Relaxed structures: BiSe2

A uniaxial stress strained BiSe2 along [010]. Positive strain is tensile. The atoms and the rest of the lattice relaxed, so that the only stress is the imposed one.

BiSe2 (C2/m), -1.2% uniaxial strain along [010], relaxed in HSE06+D3 (VASP):
{"group": "C2/m", "cell": {"a": 16.734, "b": 4.108, "c": 12.193, "beta": 127.65}, "sites": [["Bi", "4i", 0.1117, 0, 0.3994], ["Bi", "4i", 0.1987, 0, 0.0927], ["Se", "4i", 0.036, 0.5, 0.9418], ["Se", "4i", 0.0854, 0.5, 0.5464], ["Se", "4i", 0.1547, 0, 0.8391], ["Se", "4i", 0.2087, 0.5, 0.3444]]}

BiSe2 (C2/m), -1.2% uniaxial strain along [010], relaxed in rev-vdW-DF2 (VASP):
{"group": "C2/m", "cell": {"a": 16.918, "b": 4.12, "c": 12.049, "beta": 128.02}, "sites": [["Bi", "4i", 0.107, 0, 0.3866], ["Bi", "4i", 0.2017, 0, 0.1001], ["Se", "4i", 0.0364, 0.5, 0.9395], ["Se", "4i", 0.0854, 0.5, 0.5427], ["Se", "4i", 0.1514, 0, 0.833], ["Se", "4i", 0.2118, 0.5, 0.3423]]}

BiSe2 (C2/m), -1.2% uniaxial strain along [010], relaxed in r2SCAN+D3(BJ) (VASP):
{"group": "C2/m", "cell": {"a": 16.808, "b": 4.112, "c": 12.126, "beta": 127.65}, "sites": [["Bi", "4i", 0.1102, 0, 0.3945], ["Bi", "4i", 0.199, 0, 0.0946], ["Se", "4i", 0.0358, 0.5, 0.9408], ["Se", "4i", 0.0848, 0.5, 0.5444], ["Se", "4i", 0.1541, 0, 0.837], ["Se", "4i", 0.2105, 0.5, 0.3442]]}

BiSe2 (C2/m), -2.4% uniaxial strain along [010], relaxed in HSE06+D3 (VASP):
{"group": "C2/m", "cell": {"a": 16.8, "b": 4.058, "c": 12.234, "beta": 127.76}, "sites": [["Bi", "4i", 0.1116, 0, 0.3992], ["Bi", "4i", 0.1988, 0, 0.0929], ["Se", "4i", 0.0354, 0.5, 0.9413], ["Se", "4i", 0.0853, 0.5, 0.547], ["Se", "4i", 0.1539, 0, 0.8392], ["Se", "4i", 0.2092, 0.5, 0.3445]]}

BiSe2 (C2/m), -2.4% uniaxial strain along [010], relaxed in rev-vdW-DF2 (VASP):
{"group": "C2/m", "cell": {"a": 16.989, "b": 4.07, "c": 12.087, "beta": 128.12}, "sites": [["Bi", "4i", 0.1068, 0, 0.3862], ["Bi", "4i", 0.2019, 0, 0.1003], ["Se", "4i", 0.0358, 0.5, 0.9391], ["Se", "4i", 0.0853, 0.5, 0.5433], ["Se", "4i", 0.1506, 0, 0.8331], ["Se", "4i", 0.2124, 0.5, 0.3424]]}

BiSe2 (C2/m), -2.4% uniaxial strain along [010], relaxed in r2SCAN+D3(BJ) (VASP):
{"group": "C2/m", "cell": {"a": 16.876, "b": 4.062, "c": 12.17, "beta": 127.76}, "sites": [["Bi", "4i", 0.1101, 0, 0.3944], ["Bi", "4i", 0.1992, 0, 0.0947], ["Se", "4i", 0.0352, 0.5, 0.9403], ["Se", "4i", 0.0847, 0.5, 0.545], ["Se", "4i", 0.1534, 0, 0.8371], ["Se", "4i", 0.2109, 0.5, 0.3443]]}

BiSe2 (C2/m), -3.6% uniaxial strain along [010], relaxed in HSE06+D3 (VASP):
{"group": "C2/m", "cell": {"a": 16.867, "b": 4.008, "c": 12.267, "beta": 127.87}, "sites": [["Bi", "4i", 0.1114, 0, 0.3987], ["Bi", "4i", 0.1991, 0, 0.0932], ["Se", "4i", 0.0347, 0.5, 0.9409], ["Se", "4i", 0.0851, 0.5, 0.5475], ["Se", "4i", 0.1531, 0, 0.8392], ["Se", "4i", 0.2098, 0.5, 0.3446]]}

BiSe2 (C2/m), -3.6% uniaxial strain along [010], relaxed in rev-vdW-DF2 (VASP):
{"group": "C2/m", "cell": {"a": 17.059, "b": 4.02, "c": 12.128, "beta": 128.23}, "sites": [["Bi", "4i", 0.1067, 0, 0.3859], ["Bi", "4i", 0.2021, 0, 0.1004], ["Se", "4i", 0.0352, 0.5, 0.9387], ["Se", "4i", 0.0852, 0.5, 0.5438], ["Se", "4i", 0.1499, 0, 0.8332], ["Se", "4i", 0.2129, 0.5, 0.3425]]}

BiSe2 (C2/m), -3.6% uniaxial strain along [010], relaxed in r2SCAN+D3(BJ) (VASP):
{"group": "C2/m", "cell": {"a": 16.945, "b": 4.012, "c": 12.211, "beta": 127.87}, "sites": [["Bi", "4i", 0.11, 0, 0.3943], ["Bi", "4i", 0.1994, 0, 0.0948], ["Se", "4i", 0.0345, 0.5, 0.9399], ["Se", "4i", 0.0846, 0.5, 0.5456], ["Se", "4i", 0.1526, 0, 0.8372], ["Se", "4i", 0.2114, 0.5, 0.3444]]}

BiSe2 (C2/m), -3.6% uniaxial strain along [010], other dimensions held, relaxed in HSE06+D3 (VASP):
{"group": "C2/m", "cell": {"a": 16.669, "b": 4.008, "c": 12.165, "beta": 127.55}, "sites": [["Bi", "4i", 0.1103, 0, 0.3967], ["Bi", "4i", 0.199, 0, 0.0944], ["Se", "4i", 0.0347, 0.5, 0.9399], ["Se", "4i", 0.0858, 0.5, 0.5477], ["Se", "4i", 0.1528, 0, 0.8386], ["Se", "4i", 0.2106, 0.5, 0.3445]]}

BiSe2 (C2/m), -3.6% uniaxial strain along [010], other dimensions held, relaxed in rev-vdW-DF2 (VASP):
{"group": "C2/m", "cell": {"a": 16.848, "b": 4.02, "c": 12.01, "beta": 127.92}, "sites": [["Bi", "4i", 0.1051, 0, 0.3829], ["Bi", "4i", 0.2021, 0, 0.102], ["Se", "4i", 0.0353, 0.5, 0.9377], ["Se", "4i", 0.0857, 0.5, 0.5435], ["Se", "4i", 0.1496, 0, 0.8324], ["Se", "4i", 0.2138, 0.5, 0.3427]]}

BiSe2 (C2/m), -3.6% uniaxial strain along [010], other dimensions held, relaxed in r2SCAN+D3(BJ) (VASP):
{"group": "C2/m", "cell": {"a": 16.74, "b": 4.012, "c": 12.088, "beta": 127.56}, "sites": [["Bi", "4i", 0.1084, 0, 0.3913], ["Bi", "4i", 0.1994, 0, 0.0966], ["Se", "4i", 0.0346, 0.5, 0.9389], ["Se", "4i", 0.0851, 0.5, 0.5453], ["Se", "4i", 0.1524, 0, 0.8365], ["Se", "4i", 0.2123, 0.5, 0.3444]]}
